Relaxed structures: ZrMoN2

In ZrMoN2, one Zr atom in 12 (site 2 of 2) was replaced by Sc, Nb or Hf. All runs used one cell of 48 atoms, in which the atoms and the lattice relaxed.

ZrMoN2 (R-3), relaxed in r2SCAN:
{"group": "R-3", "cell": {"a": 5.153, "c": 17.4}, "sites": [["Mo", "3a", 0, 0, 0], ["Mo", "6c", 0, 0, 0.1644], ["N", "18f", 0.0005, 0.3248, 0.9154], ["Zr", "3b", 0, 0, 0.5], ["Zr", "6c", 0, 0, 0.3311]]}

ZrMoN2 (R-3), relaxed in r2SCAN+SOC:
{"group": "R-3", "cell": {"a": 5.153, "c": 17.401}, "sites": [["Mo", "3a", 0, 0, 0], ["Mo", "6c", 0, 0, 0.1644], ["N", "18f", 0.0004, 0.6757, 0.9154], ["Zr", "3b", 0, 0, 0.5], ["Zr", "6c", 0, 0, 0.3311]]}

ZrMoN2 (R-3), relaxed in HSE06:
{"group": "R-3", "cell": {"a": 5.118, "c": 17.305}, "sites": [["Mo", "3a", 0, 0, 0], ["Mo", "6c", 0, 0, 0.1643], ["N", "18f", 0.0003, 0.3246, 0.9153], ["Zr", "3b", 0, 0, 0.5], ["Zr", "6c", 0, 0, 0.3313]]}

ZrMoN2 (R-3), relaxed in HSE12s:
{"group": "R-3", "cell": {"a": 5.111, "c": 17.247}, "sites": [["Mo", "3a", 0, 0, 0], ["Mo", "6c", 0, 0, 0.1642], ["N", "18f", 0.0002, 0.3251, 0.9154], ["Zr", "3b", 0, 0, 0.5], ["Zr", "6c", 0, 0, 0.3312]]}

Sc substituting for Zr (site 2 of 2) in ZrMoN2 (R-3), 1 in 12, relaxed in r2SCAN:
{"group": "R-3", "cell": {"a": 10.305, "c": 17.343}, "sites": [["Mo", "3b", 0, 0, 0.5], ["Mo", "6c", 0, 0, 0.3349], ["Mo", "9d", 0, 0.5, 0.5], ["Mo", "18f", 0.0013, 0.5011, 0.3358], ["N", "18f", 0.0001, 0.6622, 0.5846], ["N", "18f", 0.0001, 0.838, 0.4154], ["N", "18f", 0.0041, 0.8336, 0.7493], ["N", "18f", 0.0045, 0.1711, 0.9195], ["Sc", "3a", 0, 0, 0], ["Zr", "6c", 0, 0, 0.1667], ["Zr", "9e", 0, 0.5, 0], ["Zr", "18f", 0.0006, 0.5011, 0.8307]]}

Sc substituting for Zr (site 2 of 2) in ZrMoN2 (R-3), 1 in 12, relaxed in PBEsol:
{"group": "R-3", "cell": {"a": 10.205, "c": 17.292}, "sites": [["Mo", "3b", 0, 0, 0.5], ["Mo", "6c", 0, 0, 0.3346], ["Mo", "9d", 0, 0.5, 0.5], ["Mo", "18f", 0.0005, 0.5006, 0.3353], ["N", "18f", 0.0008, 0.1612, 0.5848], ["N", "18f", 0.001, 0.6614, 0.5848], ["N", "18f", 0.0052, 0.1724, 0.9194], ["N", "18f", 0.0058, 0.8344, 0.749], ["Sc", "3a", 0, 0, 0], ["Zr", "6c", 0, 0, 0.1667], ["Zr", "9e", 0, 0.5, 0], ["Zr", "18f", 0.0005, 0.5008, 0.8312]]}

Sc substituting for Zr (site 2 of 2) in ZrMoN2 (R-3), 1 in 12, relaxed in r2SCAN+SOC:
{"group": "R-3", "cell": {"a": 10.304, "c": 17.346}, "sites": [["Mo", "3b", 0, 0, 0.5], ["Mo", "6c", 0, 0, 0.3349], ["Mo", "9d", 0, 0.5, 0.5], ["Mo", "18f", 0.0013, 0.5011, 0.3358], ["N", "18f", 0.0001, 0.838, 0.4154], ["N", "18f", 0.0001, 0.6622, 0.5846], ["N", "18f", 0.0041, 0.8336, 0.7493], ["N", "18f", 0.0045, 0.171, 0.9195], ["Sc", "3a", 0, 0, 0], ["Zr", "6c", 0, 0, 0.1667], ["Zr", "9e", 0, 0.5, 0], ["Zr", "18f", 0.0006, 0.5011, 0.8307]]}

Sc substituting for Zr (site 2 of 2) in ZrMoN2 (R-3), 1 in 12, relaxed in HSE06:
{"group": "R-3", "cell": {"a": 10.234, "c": 17.257}, "sites": [["Mo", "3b", 0, 0, 0.5], ["Mo", "6c", 0, 0, 0.3351], ["Mo", "9d", 0, 0.5, 0.5], ["Mo", "18f", 0.001, 0.5011, 0.3359], ["N", "18f", 0, 0.1621, 0.5847], ["N", "18f", 0.0001, 0.338, 0.4154], ["N", "18f", 0.0042, 0.8334, 0.7492], ["N", "18f", 0.0046, 0.171, 0.9193], ["Sc", "3a", 0, 0, 0], ["Zr", "6c", 0, 0, 0.1668], ["Zr", "9e", 0, 0.5, 0], ["Zr", "18f", 0.0006, 0.5009, 0.8309]]}

Sc substituting for Zr (site 2 of 2) in ZrMoN2 (R-3), 1 in 12, relaxed in HSE12s:
{"group": "R-3", "cell": {"a": 10.22, "c": 17.195}, "sites": [["Mo", "3b", 0, 0, 0.5], ["Mo", "6c", 0, 0, 0.3351], ["Mo", "9d", 0, 0.5, 0.5], ["Mo", "18f", 0.0014, 0.5013, 0.336], ["N", "18f", 0, 0.8376, 0.4153], ["N", "18f", 0.0002, 0.3377, 0.4155], ["N", "18f", 0.0039, 0.8333, 0.7492], ["N", "18f", 0.0043, 0.1707, 0.9194], ["Sc", "3a", 0, 0, 0], ["Zr", "6c", 0, 0, 0.1668], ["Zr", "9e", 0, 0.5, 0], ["Zr", "18f", 0.0006, 0.5011, 0.8308]]}

Nb substituting for Zr (site 2 of 2) in ZrMoN2 (R-3), 1 in 12, relaxed in r2SCAN:
{"group": "R-3", "cell": {"a": 10.281, "c": 17.385}, "sites": [["Mo", "3b", 0, 0, 0.5], ["Mo", "6c", 0, 0, 0.3359], ["Mo", "9d", 0, 0.5, 0.5], ["Mo", "18f", 0.007, 0.5035, 0.6648], ["N", "18f", 0.0012, 0.663, 0.585], ["N", "18f", 0.0012, 0.1636, 0.5847], ["N", "18f", 0.003, 0.1671, 0.9178], ["N", "18f", 0.0059, 0.8341, 0.7477], ["Nb", "3a", 0, 0, 0], ["Zr", "6c", 0, 0, 0.1692], ["Zr", "9e", 0, 0.5, 0], ["Zr", "18f", 0.0001, 0.5001, 0.1683]]}

Nb substituting for Zr (site 2 of 2) in ZrMoN2 (R-3), 1 in 12, relaxed in PBEsol:
{"group": "R-3", "cell": {"a": 10.182, "c": 17.329}, "sites": [["Mo", "3b", 0, 0, 0.5], ["Mo", "6c", 0, 0, 0.3353], ["Mo", "9d", 0, 0.5, 0.5], ["Mo", "18f", 0.0048, 0.5024, 0.6652], ["N", "18f", 0.0017, 0.662, 0.5849], ["N", "18f", 0.0018, 0.1627, 0.5848], ["N", "18f", 0.0038, 0.1688, 0.9184], ["N", "18f", 0.0071, 0.8349, 0.7479], ["Nb", "3a", 0, 0, 0], ["Zr", "6c", 0, 0, 0.1685], ["Zr", "9e", 0, 0.5, 0], ["Zr", "18f", 0, 0.5001, 0.832]]}

Nb substituting for Zr (site 2 of 2) in ZrMoN2 (R-3), 1 in 12, relaxed in r2SCAN+SOC:
{"group": "R-3", "cell": {"a": 10.28, "c": 17.388}, "sites": [["Mo", "3b", 0, 0, 0.5], ["Mo", "6c", 0, 0, 0.3359], ["Mo", "9d", 0, 0.5, 0.5], ["Mo", "18f", 0.007, 0.5035, 0.6648], ["N", "18f", 0.0011, 0.663, 0.585], ["N", "18f", 0.0012, 0.1636, 0.5847], ["N", "18f", 0.003, 0.1671, 0.9178], ["N", "18f", 0.0059, 0.8341, 0.7477], ["Nb", "3a", 0, 0, 0], ["Zr", "6c", 0, 0, 0.1692], ["Zr", "9e", 0, 0.5, 0], ["Zr", "18f", 0.0001, 0.5001, 0.1683]]}

Nb substituting for Zr (site 2 of 2) in ZrMoN2 (R-3), 1 in 12, relaxed in HSE06:
{"group": "R-3", "cell": {"a": 10.21, "c": 17.292}, "sites": [["Mo", "3b", 0, 0, 0.5], ["Mo", "6c", 0, 0, 0.336], ["Mo", "9d", 0, 0.5, 0.5], ["Mo", "18f", 0.0065, 0.5033, 0.6647], ["N", "18f", 0.001, 0.1635, 0.5847], ["N", "18f", 0.0012, 0.663, 0.585], ["N", "18f", 0.003, 0.167, 0.9181], ["N", "18f", 0.0057, 0.8341, 0.7478], ["Nb", "3a", 0, 0, 0], ["Zr", "6c", 0, 0, 0.169], ["Zr", "9e", 0, 0.5, 0], ["Zr", "18f", 0, 0.5, 0.1682]]}

Nb substituting for Zr (site 2 of 2) in ZrMoN2 (R-3), 1 in 12, relaxed in HSE12s:
{"group": "R-3", "cell": {"a": 10.196, "c": 17.232}, "sites": [["Mo", "3b", 0, 0, 0.5], ["Mo", "6c", 0, 0, 0.3361], ["Mo", "9d", 0, 0.5, 0.5], ["Mo", "18f", 0.0071, 0.5036, 0.6646], ["N", "18f", 0.001, 0.1637, 0.5847], ["N", "18f", 0.0012, 0.6632, 0.5851], ["N", "18f", 0.0027, 0.1666, 0.9179], ["N", "18f", 0.0055, 0.834, 0.7478], ["Nb", "3a", 0, 0, 0], ["Zr", "6c", 0, 0, 0.1691], ["Zr", "9e", 0, 0.5, 0], ["Zr", "18f", 0.0001, 0.5001, 0.1683]]}

Hf substituting for Zr (site 2 of 2) in ZrMoN2 (R-3), 1 in 12, relaxed in r2SCAN:
{"group": "R-3", "cell": {"a": 10.3, "c": 17.393}, "sites": [["Hf", "3a", 0, 0, 0], ["Mo", "3b", 0, 0, 0.5], ["Mo", "6c", 0, 0, 0.3355], ["Mo", "9d", 0, 0.5, 0.5], ["Mo", "18f", 0.0007, 0.5003, 0.3355], ["N", "18f", 0.0001, 0.1625, 0.5845], ["N", "18f", 0.0002, 0.6624, 0.5846], ["N", "18f", 0.0041, 0.1696, 0.919], ["N", "18f", 0.0044, 0.8335, 0.7487], ["Zr", "6c", 0, 0, 0.1687], ["Zr", "9e", 0, 0.5, 0], ["Zr", "18f", 0.0003, 0.5003, 0.8311]]}

Hf substituting for Zr (site 2 of 2) in ZrMoN2 (R-3), 1 in 12, relaxed in PBEsol:
{"group": "R-3", "cell": {"a": 10.204, "c": 17.335}, "sites": [["Hf", "3a", 0, 0, 0], ["Mo", "3b", 0, 0, 0.5], ["Mo", "6c", 0, 0, 0.3351], ["Mo", "9d", 0, 0.5, 0.5], ["Mo", "18f", 0.0003, 0.5001, 0.3351], ["N", "18f", 0.001, 0.1618, 0.5847], ["N", "18f", 0.001, 0.6616, 0.5848], ["N", "18f", 0.0049, 0.1713, 0.9188], ["N", "18f", 0.006, 0.8343, 0.7485], ["Zr", "6c", 0, 0, 0.1684], ["Zr", "9e", 0, 0.5, 0], ["Zr", "18f", 0.0002, 0.5001, 0.8315]]}

Hf substituting for Zr (site 2 of 2) in ZrMoN2 (R-3), 1 in 12, relaxed in r2SCAN+SOC:
{"group": "R-3", "cell": {"a": 10.299, "c": 17.396}, "sites": [["Hf", "3a", 0, 0, 0], ["Mo", "3b", 0, 0, 0.5], ["Mo", "6c", 0, 0, 0.3355], ["Mo", "9d", 0, 0.5, 0.5], ["Mo", "18f", 0.0007, 0.5003, 0.3355], ["N", "18f", 0.0001, 0.1625, 0.5845], ["N", "18f", 0.0002, 0.6624, 0.5846], ["N", "18f", 0.004, 0.1695, 0.919], ["N", "18f", 0.0044, 0.8335, 0.7487], ["Zr", "6c", 0, 0, 0.1687], ["Zr", "9e", 0, 0.5, 0], ["Zr", "18f", 0.0003, 0.5003, 0.8311]]}

Hf substituting for Zr (site 2 of 2) in ZrMoN2 (R-3), 1 in 12, relaxed in HSE06:
{"group": "R-3", "cell": {"a": 10.232, "c": 17.303}, "sites": [["Hf", "3a", 0, 0, 0], ["Mo", "3b", 0, 0, 0.5], ["Mo", "6c", 0, 0, 0.3356], ["Mo", "9d", 0, 0.5, 0.5], ["Mo", "18f", 0.0007, 0.5004, 0.3357], ["N", "18f", 0, 0.6623, 0.5846], ["N", "18f", 0.0001, 0.1624, 0.5846], ["N", "18f", 0.0042, 0.17, 0.9187], ["N", "18f", 0.0044, 0.8334, 0.7487], ["Zr", "6c", 0, 0, 0.1687], ["Zr", "9e", 0, 0.5, 0], ["Zr", "18f", 0.0002, 0.5001, 0.8312]]}

Hf substituting for Zr (site 2 of 2) in ZrMoN2 (R-3), 1 in 12, relaxed in HSE12s:
{"group": "R-3", "cell": {"a": 10.219, "c": 17.244}, "sites": [["Hf", "3a", 0, 0, 0], ["Mo", "3b", 0, 0, 0.5], ["Mo", "6c", 0, 0, 0.3357], ["Mo", "9d", 0, 0.5, 0.5], ["Mo", "18f", 0.0009, 0.5004, 0.3358], ["N", "18f", 0, 0.1627, 0.5846], ["N", "18f", 0, 0.3374, 0.4154], ["N", "18f", 0.0039, 0.1698, 0.9187], ["N", "18f", 0.004, 0.8333, 0.7487], ["Zr", "6c", 0, 0, 0.1687], ["Zr", "9e", 0, 0.5, 0], ["Zr", "18f", 0.0002, 0.5002, 0.8311]]}
